Relaxed structures: Ga4Al2SbPAs4

Biaxial strain was applied to Ga4Al2SbPAs4 in the (001) plane. Positive strain is tensile. Indices refer to the conventional cell of the ordered crystal (C2). The atoms and the rest of the lattice relaxed, so that the only stress is the imposed one.

Ga4Al2SbPAs4 (C2), -2% biaxial strain in the (001) plane, relaxed in PBEsol (VASP):
{"group": "C2", "cell": {"a": 5.598, "b": 16.734, "c": 5.82, "beta": 90.01}, "sites": [["Al", "4c", 0.245, 0.5812, 0.2497], ["As", "2a", 0, 0.163, 0], ["As", "2a", 0, 0.8338, 0], ["As", "2b", 0, 0.001, 0.5], ["As", "2b", 0, 0.6639, 0.5], ["Ga", "4c", 0.2401, 0.7461, 0.7584], ["Ga", "4c", 0.2462, 0.9227, 0.2325], ["P", "2a", 0, 0.5034, 0], ["Sb", "2b", 0, 0.3349, 0.5]]}

Ga4Al2SbPAs4 (C2), -1% biaxial strain in the (001) plane, relaxed in PBEsol (VASP):
{"group": "C2", "cell": {"a": 5.655, "b": 16.905, "c": 5.768, "beta": 90.01}, "sites": [["Al", "4c", 0.245, 0.5813, 0.2495], ["As", "2a", 0, 0.1631, 0], ["As", "2a", 0, 0.8339, 0], ["As", "2b", 0, 0.0011, 0.5], ["As", "2b", 0, 0.664, 0.5], ["Ga", "4c", 0.2401, 0.7462, 0.7583], ["Ga", "4c", 0.2461, 0.9226, 0.2326], ["P", "2a", 0, 0.5032, 0], ["Sb", "2b", 0, 0.3348, 0.5]]}

Ga4Al2SbPAs4 (C2), +1% biaxial strain in the (001) plane, relaxed in PBEsol (VASP):
{"group": "C2", "cell": {"a": 5.77, "b": 17.247, "c": 5.66, "beta": 90.01}, "sites": [["Al", "4c", 0.245, 0.5813, 0.2491], ["As", "2a", 0, 0.1633, 0], ["As", "2a", 0, 0.8339, 0], ["As", "2b", 0, 0.0011, 0.5], ["As", "2b", 0, 0.664, 0.5], ["Ga", "4c", 0.2401, 0.7463, 0.7582], ["Ga", "4c", 0.2462, 0.9224, 0.2329], ["P", "2a", 0, 0.5029, 0], ["Sb", "2b", 0, 0.3347, 0.5]]}

Ga4Al2SbPAs4 (C2), +2% biaxial strain in the (001) plane, relaxed in PBEsol (VASP):
{"group": "C2", "cell": {"a": 5.827, "b": 17.417, "c": 5.605, "beta": 90.01}, "sites": [["Al", "4c", 0.245, 0.5813, 0.2489], ["As", "2a", 0, 0.1634, 0], ["As", "2a", 0, 0.834, 0], ["As", "2b", 0, 0.0012, 0.5], ["As", "2b", 0, 0.6641, 0.5], ["Ga", "4c", 0.2401, 0.7463, 0.7581], ["Ga", "4c", 0.2462, 0.9223, 0.2331], ["P", "2a", 0, 0.5028, 0], ["Sb", "2b", 0, 0.3346, 0.5]]}

Ga4Al2SbPAs4 (C2), +2% biaxial strain in the (001) plane, other dimensions held, relaxed in PBEsol (VASP):
{"group": "C2", "cell": {"a": 5.827, "b": 17.417, "c": 5.715, "beta": 90.01}, "sites": [["Al", "4c", 0.2449, 0.5813, 0.2489], ["As", "2a", 0, 0.1633, 0], ["As", "2a", 0, 0.834, 0], ["As", "2b", 0, 0.0013, 0.5], ["As", "2b", 0, 0.664, 0.5], ["Ga", "4c", 0.2402, 0.7463, 0.7579], ["Ga", "4c", 0.2463, 0.9223, 0.2334], ["P", "2a", 0, 0.5029, 0], ["Sb", "2b", 0, 0.3346, 0.5]]}
